Relaxed structures: NbZrCrN3

In NbZrCrN3, every Cr atom was replaced by Al, V or W. Each began in the structure of NbZrCrN3, and the atoms and the lattice relaxed within its symmetry.

NbZrAlN3 (I4mm), held on the lattice of NbZrCrN3, relaxed in PBE:
{"group": "I4mm", "cell": {"a": 3.142, "c": 13.197}, "sites": [["Al", "2a", 0, 0, 0.6666], ["N", "2a", 0, 0, 0.1635], ["N", "2a", 0, 0, 0.5178], ["N", "2a", 0, 0, 0.8169], ["Nb", "2a", 0, 0, 0.9979], ["Zr", "2a", 0, 0, 0.3373]]}
